Crystal record: MnScAlS2Se2 (P1)

MnScAlS2Se2 was modelled from MnGa2S2Se2 (P1) by replacing Ga by Sc, then replacing 50% of the Sc by Al in an ordered pattern.

How was it computed?
Our DFT code relaxed the cell in HSE06, with our DFT code's soft PAW datasets, plane waves to 420 eV, Gaussian smearing of 0.02 eV, and energies, forces and stresses corrected to twice the k-points along each axis by r2SCAN's change. That geometry also served for G0W0@HSE06 (VASP).

Computing times, on virtual CPUs of a shared AMD EPYC server
Method | k-points | One run
HSE06 (our DFT code) | 3×3×3 | 2.4 min on 1 CPU
r2SCAN (our DFT code) | 5×5×5 | 3.5 min on 1 CPU
TPSS (VASP) | 5×5×5 | not given
G0W0@HSE06 (VASP) | 2×2×2 | not given
evGW0@r2SCAN (VASP) | 2×2×2 | not given
PBEsol+DMFT (w2dynamics) | 6×6×6 | not given
One run is the wall time to compute the 7-atom cell from scratch, at fixed geometry with those k-points, plus any analysis of its bands, orbitals and charges, which differs between methods. Semilocal runs correct the energies, forces and stresses of HSE06 (our DFT code) for a coarse k-mesh, and a single run's time leaves them out. DMFT's k-points and times are for primitive cells, which can have fewer atoms, and one run covers its bands and all the iterations of its loop.

The G0W0@HSE06 k-mesh misses a band edge, which was reached by a step of 0.09 eV along the r2SCAN bands. The formation energy's elemental references include antiferromagnetic fcc Mn and the S8 molecule. The HSE06 k-mesh is coarse, which can put its gap about 0.05 eV off. Bulk MnScAlS2Se2 was computed with parallel spins. At its relaxed geometry under PBEsol, the lower of two antiparallel starts ends within 15 meV per magnetic atom, so the true order is left open.

Where are the atoms?
The crystal is triclinic (P1). Its primitive cell in POSCAR format:
MnScAlS2Se2
1.0
5.9032 0.0047 -0.0275
0.0008 5.9406 0.0075
-2.9421 -2.877 5.2487
S Mn Al Sc Se
2 1 1 1 2
Direct
0.3597 0.8691 0.2557
0.6051 0.6616 0.7439
0.0015 0.0053 0.0013
0.2601 0.7655 0.4998
0.4994 0.5261 0.998
0.1254 0.1202 0.7279
0.8987 0.4087 0.272

What is known of its stability?
At 0 K, HSE06 finds no imaginary vibration at the zone centre.

What does the calculation predict?
Property | Method and value
Band gap (eV) | HSE06 gives 3.13, G0W0@HSE06 gives 4.00
Formation energy (eV/atom) | HSE06 gives −1.347
Spin moment per atom (μB) | HSE06 gives 0.71
Volume per atom (Å³) | HSE06 gives 26.24

The self-consistent evGW0@r2SCAN in the program VASP gives a band gap of 4.13 eV. Local-orbital LDA in the program CP2K disagrees on the band gap, giving 1.28 eV. PBEsol in our DFT code disagrees on the band gap, giving 1.31 eV. The hybrid DD-RSH-CAM in our DFT code has no result, as it needs a permittivity, and no sound one was reached. Dynamical mean-field theory (PBEsol+DMFT in w2dynamics; U = 6 eV and J = 0.76 eV on Mn d; a static U of 3 eV on S p and 3 eV on Se p) describes the paramagnet at 600 K. Such results depend on U and J, and a gap is typically 0.6 eV off. The paramagnet is an insulator, whose states are 17% Mn d just below the gap and 1% just above. It has a gap of about 2.6 eV and unscreened d moments of up to 4.8 μB.